Relaxed structures: Ti3SnC

One point defect at a time was put into Ti3SnC: C vacancy; Ti vacancy (15-fold site); He interstitial. The perfect cell has 30 atoms. Its lattice was held, and the atoms relaxed.

Ti3SnC (Cmcm), relaxed in r2SCAN:
{"group": "Cmcm", "cell": {"a": 3.173, "b": 11.421, "c": 8.514}, "sites": [["C", "4a", 0, 0, 0], ["Sn", "4c", 0, 0.2553, 0.75], ["Ti", "4c", 0, 0.0302, 0.25], ["Ti", "8f", 0, 0.3824, 0.039]]}

Ti3SnC (Cmcm), relaxed in PBEsol:
{"group": "Cmcm", "cell": {"a": 3.148, "b": 11.296, "c": 8.468}, "sites": [["C", "4a", 0, 0, 0], ["Sn", "4c", 0, 0.2546, 0.75], ["Ti", "4c", 0, 0.0298, 0.25], ["Ti", "8f", 0, 0.3817, 0.038]]}

A neutral C vacancy in Ti3SnC (Cmcm), 30-atom cell, relaxed in r2SCAN:
{"group": "C2/m", "cell": {"a": 11.421, "b": 9.519, "c": 8.514, "beta": 90.0}, "sites": [["C", "2c", 0, 0, 0.5], ["C", "4g", 0, 0.3381, 0], ["C", "4h", 0, 0.3332, 0.5], ["Sn", "4i", 0.2482, 0.5, 0.2471], ["Sn", "8j", 0.2443, 0.1647, 0.2512], ["Ti", "4i", 0.0242, 0, 0.2463], ["Ti", "4i", 0.1177, 0.5, 0.5373], ["Ti", "4i", 0.1186, 0.5, 0.9597], ["Ti", "8j", 0.0316, 0.3319, 0.25], ["Ti", "8j", 0.1179, 0.1661, 0.5361], ["Ti", "8j", 0.1188, 0.1769, 0.9631]]}

A neutral C vacancy in Ti3SnC (Cmcm), 30-atom cell, relaxed in PBEsol:
{"group": "C2/m", "cell": {"a": 11.296, "b": 9.443, "c": 8.468, "beta": 90.0}, "sites": [["C", "2c", 0, 0, 0.5], ["C", "4g", 0, 0.3374, 0], ["C", "4h", 0, 0.3333, 0.5], ["Sn", "4i", 0.2485, 0.5, 0.2478], ["Sn", "8j", 0.2454, 0.1654, 0.2504], ["Ti", "4i", 0.0257, 0, 0.2493], ["Ti", "4i", 0.1186, 0.5, 0.5366], ["Ti", "4i", 0.1195, 0.5, 0.9618], ["Ti", "8j", 0.0309, 0.3322, 0.2499], ["Ti", "8j", 0.1186, 0.1749, 0.9637], ["Ti", "8j", 0.1188, 0.1665, 0.535]]}

A neutral Ti vacancy (15-fold site) in Ti3SnC (Cmcm), 30-atom cell, relaxed in r2SCAN:
{"group": "Amm2", "cell": {"a": 8.514, "b": 9.519, "c": 11.421}, "sites": [["C", "4c", 0.2539, 0, 0.3311], ["C", "8f", 0.2481, 0.1698, 0.8338], ["Sn", "2a", 0, 0, 0.0783], ["Sn", "2b", 0.5, 0, 0.5893], ["Sn", "4d", 0, 0.1626, 0.5756], ["Sn", "4e", 0.5, 0.1691, 0.0885], ["Ti", "2b", 0.5, 0, 0.301], ["Ti", "4c", 0.2125, 0, 0.7165], ["Ti", "4c", 0.29, 0, 0.9508], ["Ti", "4d", 0, 0.1584, 0.8649], ["Ti", "4e", 0.5, 0.1675, 0.8047], ["Ti", "8f", 0.2089, 0.1631, 0.2164], ["Ti", "8f", 0.286, 0.1631, 0.4507]]}

A neutral Ti vacancy (15-fold site) in Ti3SnC (Cmcm), 30-atom cell, relaxed in PBEsol:
{"group": "Amm2", "cell": {"a": 8.468, "b": 9.443, "c": 11.296}, "sites": [["C", "4c", 0.2524, 0, 0.3315], ["C", "8f", 0.2483, 0.1695, 0.8338], ["Sn", "2a", 0, 0, 0.0785], ["Sn", "2b", 0.5, 0, 0.5887], ["Sn", "4d", 0, 0.1626, 0.5758], ["Sn", "4e", 0.5, 0.1686, 0.0882], ["Ti", "2b", 0.5, 0, 0.3021], ["Ti", "4c", 0.2131, 0, 0.7158], ["Ti", "4c", 0.2891, 0, 0.9515], ["Ti", "4d", 0, 0.1597, 0.8642], ["Ti", "4e", 0.5, 0.1675, 0.805], ["Ti", "8f", 0.21, 0.1633, 0.2155], ["Ti", "8f", 0.286, 0.1635, 0.4515]]}

A neutral He interstitial in Ti3SnC (Cmcm), 30-atom cell, relaxed in r2SCAN:
31
Lattice="4.7595 5.7104 0 -4.7595 5.7104 0 0 0 8.5145" pbc="T T T"
C -1.591 5.634 0.007
C 0.005 11.344 0.007
Ti -0.002 4.289 0.323
Ti 3.175 4.289 0.323
Ti -3.173 4.317 0.408
Ti 0.011 0.291 2.132
Sn -1.549 2.703 2.076
Sn 1.586 2.735 2.134
Ti 1.587 5.928 2.103
Ti -1.598 6.002 2.132
Sn -0.038 8.414 2.075
Ti -3.173 4.311 3.909
Ti -0.015 4.275 3.943
Ti 3.188 4.274 3.943
He 1.584 8.107 4.105
C 1.587 5.639 4.241
C -1.596 5.628 4.255
C 0.01 11.339 4.255
Ti -0.056 6.948 4.609
Ti 3.229 6.948 4.609
Ti -3.173 6.987 4.599
Sn 0.012 2.841 6.393
Ti -1.604 5.265 6.391
Ti 1.587 5.303 6.376
Sn -1.598 8.552 6.393
Ti 0.018 10.976 6.391
Sn 1.587 8.59 6.563
Ti -3.173 6.975 8.186
Ti -0.016 6.955 8.17
Ti 3.189 6.955 8.17
C 1.587 5.63 8.5

A neutral He interstitial in Ti3SnC (Cmcm), 30-atom cell, relaxed in PBEsol:
31
Lattice="4.7214 5.6479 0 -4.7214 5.6479 0 0 0 8.4685" pbc="T T T"
C -1.578 5.572 0.009
C 0.005 11.219 0.009
Ti -0.002 4.234 0.312
Ti 3.149 4.234 0.312
Ti -3.147 4.262 0.396
Ti 0.006 0.281 2.123
Sn -1.538 2.68 2.067
Sn 1.574 2.71 2.123
Ti -1.579 5.929 2.123
Ti 1.574 5.858 2.091
Sn -0.037 8.329 2.065
Ti -0.014 4.222 3.93
Ti 3.162 4.221 3.93
Ti -3.147 4.251 3.901
He 1.566 8.019 4.074
C -1.583 5.566 4.235
C 1.574 5.574 4.22
C 0.01 11.213 4.236
Ti -3.148 6.917 4.562
Ti -0.048 6.884 4.571
Ti 3.197 6.883 4.572
Ti 1.574 5.248 6.342
Sn 0.01 2.802 6.359
Ti -1.59 5.218 6.358
Sn -1.583 8.449 6.358
Ti 0.017 10.865 6.358
Sn 1.575 8.49 6.517
Ti -0.013 6.887 8.135
Ti 3.161 6.888 8.136
Ti -3.147 6.907 8.153
C 1.574 5.567 8.453
